Relaxed structures: Nb2Mo3Se10

In a sheet of Nb2Mo3Se10, one Nb atom in 4 (site 2 of 2) was replaced by Fe, Ta or W. All runs used one cell of 30 atoms, in which the atoms and the in-plane lattice relaxed.

A sheet of Nb2Mo3Se10, relaxed in PBEsol:
30
Lattice="1.6642 14.4134 0 -6.661 0.0005 0 0 0 16.4696" pbc="T T F"
Se -3.331 7.576 6.542
Se 0 7.576 6.542
Se -3.332 13.551 6.546
Se -0.002 13.551 6.546
Se -3.331 1.958 6.585
Se 0 1.958 6.585
Se -4.996 4.778 6.59
Se -1.665 4.778 6.59
Se -4.996 10.583 6.602
Se -1.666 10.582 6.602
Mo -4.996 1.025 8.239
Mo -1.666 1.025 8.239
Mo -3.331 3.843 8.239
Mo 0 3.842 8.239
Mo -4.996 6.685 8.239
Mo -1.666 6.685 8.239
Nb -3.331 9.464 8.239
Nb 0 9.464 8.239
Nb -4.997 12.598 8.239
Nb -1.667 12.598 8.239
Se -3.331 1.958 9.893
Se 0 1.958 9.893
Se -4.996 4.778 9.888
Se -1.665 4.778 9.888
Se -3.331 7.576 9.936
Se 0 7.576 9.936
Se -4.996 10.583 9.876
Se -1.666 10.582 9.876
Se -3.332 13.551 9.932
Se -0.002 13.551 9.932

A sheet of Nb2Mo3Se10, relaxed in HSE06:
30
Lattice="1.6782 14.486 0 -6.7006 -0.0014 0 0 0 16.4696" pbc="T T F"
Se -3.351 7.608 6.543
Se 0 7.609 6.543
Se -3.35 1.972 6.599
Se 0 1.973 6.599
Se -5.026 4.804 6.604
Se -1.676 4.804 6.604
Se -5.02 10.638 6.62
Se -1.67 10.639 6.62
Se -3.347 13.622 6.557
Se 0.004 13.622 6.557
Mo -5.025 1.033 8.239
Mo -1.675 1.034 8.239
Mo -3.351 3.863 8.239
Mo -0.001 3.864 8.239
Mo -5.026 6.717 8.239
Mo -1.676 6.718 8.239
Nb -3.345 9.47 8.239
Nb 0.005 9.471 8.239
Nb -5.021 12.672 8.239
Nb -1.671 12.673 8.239
Se -3.35 1.972 9.879
Se 0 1.973 9.879
Se -5.026 4.804 9.874
Se -1.676 4.804 9.874
Se -3.351 7.608 9.935
Se 0 7.609 9.935
Se -5.02 10.638 9.858
Se -1.67 10.639 9.858
Se -3.347 13.622 9.92
Se 0.004 13.622 9.92

A sheet of Nb2Mo3Se10, relaxed in HISS:
30
Lattice="1.6716 14.4445 0 -6.6928 0.0007 0 0 0 16.4696" pbc="T T F"
Se -3.346 1.969 6.611
Se 0 1.969 6.611
Se -5.019 4.791 6.615
Se -1.673 4.791 6.615
Se -3.346 7.586 6.552
Se 0 7.586 6.552
Se -5.023 10.612 6.632
Se -1.676 10.612 6.632
Se -3.349 13.585 6.568
Se -0.002 13.584 6.568
Mo -5.02 1.035 8.239
Mo -1.673 1.035 8.239
Mo -3.346 3.854 8.239
Mo 0.001 3.854 8.239
Mo -5.019 6.695 8.239
Mo -1.673 6.695 8.239
Nb -3.349 9.432 8.239
Nb -0.003 9.432 8.239
Nb -5.022 12.647 8.239
Nb -1.676 12.647 8.239
Se -5.023 10.612 9.846
Se -1.676 10.612 9.846
Se -3.346 1.969 9.867
Se 0 1.969 9.867
Se -5.019 4.791 9.863
Se -1.673 4.791 9.863
Se -3.346 7.586 9.925
Se 0 7.586 9.925
Se -3.349 13.585 9.91
Se -0.002 13.584 9.91

Fe substituting for Nb (site 2 of 2) in a sheet of Nb2Mo3Se10, 1 in 4, spin-polarized, relaxed in PBEsol:
30
Lattice="1.6469 14.2698 0 -6.5863 -0.0002 0 0 0 16.4696" pbc="T T F"
Se -3.293 7.523 6.542
Se -3.292 13.359 6.535
Se -0.001 13.397 6.522
Se -3.297 1.933 6.583
Se 0.004 1.918 6.579
Se -4.951 4.742 6.571
Se -1.635 4.739 6.571
Se -5.038 10.413 6.635
Se -1.547 10.412 6.634
Se 0 7.666 6.669
Mo -4.938 0.979 8.239
Mo -1.648 0.999 8.239
Mo -3.295 3.828 8.239
Mo 0.001 3.805 8.239
Mo -4.934 6.618 8.239
Mo -1.652 6.615 8.239
Nb -3.292 9.421 8.239
Fe 0 9.465 8.239
Nb -4.966 12.436 8.239
Nb -1.619 12.433 8.239
Se 0 7.666 9.809
Se -5.038 10.413 9.842
Se -1.547 10.412 9.843
Se -3.297 1.933 9.895
Se 0.004 1.918 9.898
Se -4.951 4.742 9.907
Se -1.635 4.739 9.907
Se -3.293 7.523 9.936
Se -3.292 13.359 9.943
Se -0.001 13.397 9.956

Fe substituting for Nb (site 2 of 2) in a sheet of Nb2Mo3Se10, 1 in 4, spin-polarized, relaxed in HSE06:
30
Lattice="1.6662 14.4298 0 -6.6636 -0.0001 0 0 0 16.4696" pbc="T T F"
Se -3.331 13.548 6.538
Se 0 1.946 6.598
Se -3.332 1.953 6.598
Se -5.006 4.772 6.578
Se -1.658 4.771 6.579
Se -3.332 7.596 6.569
Se -5.045 10.565 6.628
Se -1.618 10.564 6.628
Se 0 13.544 6.552
Se 0 7.705 6.68
Mo -4.996 1.014 8.239
Mo -1.668 1.018 8.239
Mo 0.001 3.847 8.239
Mo -3.333 3.854 8.239
Mo -4.981 6.635 8.239
Mo -1.682 6.634 8.239
Nb -3.332 9.527 8.239
Fe 0 9.595 8.239
Nb -4.985 12.6 8.239
Nb -1.677 12.599 8.239
Se 0 7.705 9.797
Se -5.045 10.565 9.849
Se -1.618 10.564 9.85
Se 0 1.946 9.88
Se -3.332 1.953 9.879
Se -5.006 4.772 9.899
Se -1.658 4.771 9.899
Se -3.332 7.596 9.909
Se -3.331 13.548 9.94
Se 0 13.544 9.926

Ta substituting for Nb (site 2 of 2) in a sheet of Nb2Mo3Se10, 1 in 4, relaxed in PBEsol:
30
Lattice="1.6625 14.4133 0 -6.6617 0.0013 0 0 0 16.4696" pbc="T T F"
Se -3.331 7.574 6.537
Se 0 7.579 6.54
Se -3.335 13.552 6.545
Se -0.004 13.553 6.543
Se -3.331 1.96 6.585
Se 0 1.96 6.585
Se -4.995 4.781 6.59
Se -1.665 4.78 6.59
Se -5.003 10.579 6.607
Se -1.666 10.579 6.607
Mo -4.996 1.026 8.239
Mo -1.666 1.025 8.239
Mo -3.331 3.845 8.239
Mo 0.001 3.845 8.239
Mo -4.993 6.688 8.239
Mo -1.669 6.687 8.239
Nb -3.334 9.451 8.239
Ta -0.003 9.457 8.239
Nb -5.002 12.603 8.239
Nb -1.668 12.602 8.239
Se -3.331 1.96 9.893
Se 0 1.96 9.893
Se -4.995 4.781 9.888
Se -1.665 4.78 9.888
Se -3.331 7.574 9.941
Se 0 7.579 9.938
Se -5.003 10.579 9.871
Se -1.666 10.579 9.871
Se -3.335 13.552 9.933
Se -0.004 13.553 9.934

Ta substituting for Nb (site 2 of 2) in a sheet of Nb2Mo3Se10, 1 in 4, relaxed in HSE06:
30
Lattice="1.6765 14.4839 0 -6.7054 -0.0001 0 0 0 16.4696" pbc="T T F"
Se -3.353 7.606 6.541
Se 0 7.613 6.541
Se -3.353 1.973 6.599
Se 0 1.973 6.6
Se -5.029 4.805 6.604
Se -1.676 4.805 6.605
Se -5.031 10.635 6.622
Se -1.674 10.635 6.622
Se -3.353 13.621 6.557
Se 0 13.62 6.559
Mo -5.029 1.034 8.239
Mo -1.677 1.035 8.239
Mo -3.353 3.864 8.239
Mo 0 3.865 8.239
Mo -5.025 6.717 8.239
Mo -1.681 6.717 8.239
Nb -3.353 9.464 8.239
Ta 0.001 9.469 8.239
Nb -5.027 12.673 8.239
Nb -1.679 12.674 8.239
Se -3.353 1.973 9.878
Se 0 1.973 9.878
Se -5.029 4.805 9.873
Se -1.676 4.805 9.873
Se -3.353 7.606 9.937
Se 0 7.613 9.937
Se -5.031 10.635 9.856
Se -1.674 10.635 9.855
Se -3.353 13.621 9.921
Se 0 13.62 9.919

Ta substituting for Nb (site 2 of 2) in a sheet of Nb2Mo3Se10, 1 in 4, relaxed in HISS:
30
Lattice="1.6727 14.4414 0 -6.6928 0.0002 0 0 0 16.4696" pbc="T T F"
Se -3.346 7.582 6.549
Se 0 7.589 6.549
Se -3.346 1.969 6.611
Se 0 1.969 6.611
Se -5.02 4.791 6.614
Se -1.673 4.791 6.615
Se -5.023 10.606 6.632
Se -1.671 10.606 6.633
Se -3.347 13.582 6.565
Se -0.001 13.581 6.568
Mo -5.019 1.033 8.239
Mo -1.674 1.034 8.239
Mo -3.347 3.854 8.239
Mo 0 3.854 8.239
Mo -5.015 6.694 8.239
Mo -1.678 6.694 8.239
Nb -3.347 9.426 8.239
Ta -0.001 9.43 8.239
Nb -5.017 12.645 8.239
Nb -1.677 12.645 8.239
Se -5.023 10.606 9.845
Se -1.671 10.606 9.845
Se -3.346 1.969 9.867
Se 0 1.969 9.867
Se -5.02 4.791 9.863
Se -1.673 4.791 9.863
Se -3.346 7.582 9.929
Se 0 7.589 9.929
Se -3.347 13.582 9.913
Se -0.001 13.581 9.91

W substituting for Nb (site 2 of 2) in a sheet of Nb2Mo3Se10, 1 in 4, relaxed in PBEsol:
30
Lattice="1.6582 14.331 0 -6.6297 -0.0004 0 0 0 16.4696" pbc="T T F"
Se -3.314 7.535 6.527
Se 0 13.473 6.52
Se -3.317 1.949 6.584
Se 0.002 1.941 6.581
Se -4.977 4.767 6.583
Se -1.652 4.764 6.586
Se 0 7.592 6.568
Se -4.989 10.488 6.596
Se -1.639 10.487 6.597
Se -3.314 13.436 6.56
Mo -4.972 1.004 8.239
Mo -1.658 1.016 8.239
Mo -3.318 3.838 8.239
Mo 0.004 3.824 8.239
Mo -4.979 6.664 8.239
Mo -1.651 6.665 8.239
Nb -3.316 9.394 8.239
W 0.002 9.465 8.239
Nb -5.019 12.501 8.239
Nb -1.609 12.502 8.239
Se -3.317 1.949 9.894
Se 0.002 1.941 9.897
Se -4.977 4.767 9.895
Se -1.652 4.764 9.892
Se 0 7.592 9.91
Se -4.989 10.488 9.882
Se -1.639 10.487 9.881
Se -3.314 13.436 9.917
Se -3.314 7.535 9.951
Se 0 13.473 9.957

W substituting for Nb (site 2 of 2) in a sheet of Nb2Mo3Se10, 1 in 4, relaxed in HSE06:
30
Lattice="1.6696 14.405 0 -6.6722 -0.0007 0 0 0 16.4696" pbc="T T F"
Se -3.335 7.569 6.53
Se 0.001 13.551 6.524
Se -3.338 1.963 6.6
Se 0.003 1.955 6.596
Se -5.009 4.793 6.599
Se -1.662 4.791 6.6
Se 0 7.626 6.574
Se -5.023 10.539 6.614
Se -1.647 10.538 6.616
Se -3.334 13.504 6.581
Mo -5.004 1.019 8.239
Mo -1.667 1.022 8.239
Mo 0.002 3.846 8.239
Mo -3.337 3.86 8.239
Mo -5.011 6.701 8.239
Mo -1.66 6.7 8.239
Nb -3.337 9.415 8.239
W 0.003 9.481 8.239
Nb -5.063 12.58 8.239
Nb -1.605 12.582 8.239
Se -3.338 1.963 9.878
Se 0.003 1.955 9.881
Se -5.009 4.793 9.879
Se -1.662 4.791 9.878
Se -3.335 7.569 9.948
Se 0 7.626 9.904
Se -5.023 10.539 9.864
Se -1.647 10.538 9.862
Se -3.334 13.504 9.897
Se 0.001 13.551 9.954
